Relaxed structures: BiI

In BiI, one I atom in 12 (site 2 of 2) was replaced by S, Se or Te. All runs used one cell of 24 atoms, in which the atoms and the lattice relaxed.

S substituting for I (site 2 of 2) in BiI (C2/m), 1 in 12, spin-polarized, relaxed in r2SCAN+D3(BJ):
24
Lattice="-7.3145 -6.52 0.1852 -7.3145 6.52 0.1852 3.1166 0 -10.1945" pbc="T T T"
Bi 0.612 0 -10.129
Bi -6.829 -2.178 -9.799
Bi -6.829 2.178 -9.799
I -4.351 -4.394 -7.788
I -4.399 0 -7.791
I -4.351 4.394 -7.788
Bi -2.084 -1.97 -7.08
Bi -2.084 1.97 -7.08
Bi -9.6 0 -7.022
S -0.635 0 -6.192
I -7.527 -2.243 -5.963
I -7.527 2.243 -5.963
I -3.951 -2.142 -3.869
I -3.951 2.142 -3.869
I -11.35 0 -3.628
Bi -1.889 0 -2.99
Bi -9.332 -2.165 -2.622
Bi -9.332 2.165 -2.622
I -7.147 -4.301 -2.099
I -7.147 4.301 -2.099
I -7.192 0 -2.045
Bi -4.619 -2.102 0.076
Bi -4.619 2.102 0.076
Bi -12.018 0 0.195

S substituting for I (site 2 of 2) in BiI (C2/m), 1 in 12, spin-polarized, relaxed in PBE+D3(BJ):
24
Lattice="-7.1867 -6.5062 0.2069 -7.1867 6.5062 0.2069 3.0961 0 -10.052" pbc="T T T"
Bi 0.66 0 -9.91
Bi -6.663 -2.182 -9.588
Bi -6.663 2.182 -9.588
I -4.285 -4.349 -7.66
I -4.323 0 -7.682
I -4.285 4.349 -7.66
Bi -2.011 -1.97 -6.964
Bi -2.011 1.97 -6.964
Bi -9.413 0 -6.872
S -0.538 0 -6.062
I -7.341 -2.207 -5.812
I -7.341 2.207 -5.812
I -3.91 -2.133 -3.833
I -3.91 2.133 -3.833
I -11.185 0 -3.596
Bi -1.837 0 -2.934
Bi -9.162 -2.161 -2.567
Bi -9.162 2.161 -2.567
I -6.973 -4.286 -2.005
I -7.019 0 -1.978
I -6.973 4.286 -2.005
Bi -4.577 -2.095 0.025
Bi -4.577 2.095 0.025
Bi -11.827 0 0.185

Se substituting for I (site 2 of 2) in BiI (C2/m), 1 in 12, spin-polarized, relaxed in r2SCAN+D3(BJ):
24
Lattice="-7.3057 -6.5302 0.1843 -7.3057 6.5302 0.1843 3.1113 0 -10.214" pbc="T T T"
Bi -6.823 -2.178 -9.826
Bi -6.823 2.178 -9.826
I -4.365 -4.404 -7.81
I -4.368 0 -7.811
I -4.365 4.404 -7.81
Bi -2.086 -2.01 -7.101
Bi -2.086 2.01 -7.101
Bi -9.601 0 -7.047
Se -0.516 0 -6.112
I -7.522 -2.223 -5.987
I -7.522 2.223 -5.987
I -3.956 -2.144 -3.876
I -3.956 2.144 -3.876
I -11.343 0 -3.637
Bi -1.895 0 -3.007
Bi -9.327 -2.168 -2.63
Bi -9.327 2.168 -2.63
I -7.148 -4.308 -2.103
I -7.192 0 -2.053
I -7.148 4.308 -2.103
Bi -4.614 -2.107 0.074
Bi -2.506 0 0.063
Bi -4.614 2.107 0.074
Bi -12.01 0 0.188

Se substituting for I (site 2 of 2) in BiI (C2/m), 1 in 12, spin-polarized, relaxed in PBE+D3(BJ):
24
Lattice="-7.178 -6.5182 0.206 -7.178 6.5182 0.206 3.0908 0 -10.0781" pbc="T T T"
Bi 0.647 0 -9.944
Bi -6.657 -2.18 -9.622
Bi -6.657 2.18 -9.622
I -4.303 -4.364 -7.686
I -4.298 0 -7.708
I -4.303 4.364 -7.686
Bi -2.018 -2.008 -6.992
Bi -2.018 2.008 -6.992
Bi -9.418 0 -6.9
Se -0.411 0 -6.001
I -7.34 -2.195 -5.839
I -7.34 2.195 -5.839
I -3.91 -2.139 -3.844
I -3.91 2.139 -3.844
I -11.172 0 -3.604
Bi -1.843 0 -2.951
Bi -9.152 -2.164 -2.574
Bi -9.152 2.164 -2.574
I -6.973 -4.297 -2.006
I -7.012 0 -1.99
I -6.973 4.297 -2.006
Bi -4.574 -2.104 0.024
Bi -4.574 2.104 0.024
Bi -11.821 0 0.182

Te substituting for I (site 2 of 2) in BiI (C2/m), 1 in 12, spin-polarized, relaxed in r2SCAN+D3(BJ):
24
Lattice="-7.3891 -6.5714 0.1761 -7.3891 6.5714 0.1761 3.1395 0 -10.0812" pbc="T T T"
Bi 0.523 0 -9.892
Bi -6.936 -2.193 -9.677
Bi -6.936 2.193 -9.677
I -4.411 -4.436 -7.722
I -4.375 0 -7.689
I -4.411 4.436 -7.722
Bi -2.143 -2.093 -7.056
Bi -2.143 2.093 -7.056
Bi -9.72 0 -6.963
Te -0.223 0 -6.212
I -7.628 -2.199 -5.937
I -7.628 2.199 -5.937
I -4.003 -2.147 -3.768
I -4.003 2.147 -3.768
I -11.45 0 -3.593
Bi -1.906 0 -2.918
Bi -9.439 -2.187 -2.599
Bi -9.439 2.187 -2.599
I -7.26 -4.336 -2.058
I -7.26 4.336 -2.058
I -7.314 0 -2.033
Bi -4.715 -2.168 0.017
Bi -4.715 2.168 0.017
Bi -12.13 0 0.152

Te substituting for I (site 2 of 2) in BiI (C2/m), 1 in 12, spin-polarized, relaxed in PBE+D3(BJ):
24
Lattice="-7.2891 -6.5527 0.2389 -7.2891 6.5527 0.2389 3.186 0 -9.9419" pbc="T T T"
Bi 0.631 0 -9.687
Bi -6.738 -2.191 -9.413
Bi -6.738 2.191 -9.413
I -4.344 -4.411 -7.549
I -4.319 0 -7.536
I -4.344 4.411 -7.549
Bi -2.081 -2.093 -6.928
Bi -2.081 2.093 -6.928
Bi -9.529 0 -6.745
Te -0.147 0 -6.05
I -7.449 -2.192 -5.727
I -7.449 2.192 -5.727
I -3.928 -2.134 -3.724
I -3.928 2.134 -3.724
I -11.298 0 -3.48
Bi -1.806 0 -2.873
Bi -9.274 -2.179 -2.479
Bi -9.274 2.179 -2.479
I -7.073 -4.312 -1.93
I -7.134 0 -1.919
I -7.073 4.312 -1.93
Bi -4.671 -2.153 0.001
Bi -4.671 2.153 0.001
Bi -11.986 0 0.218
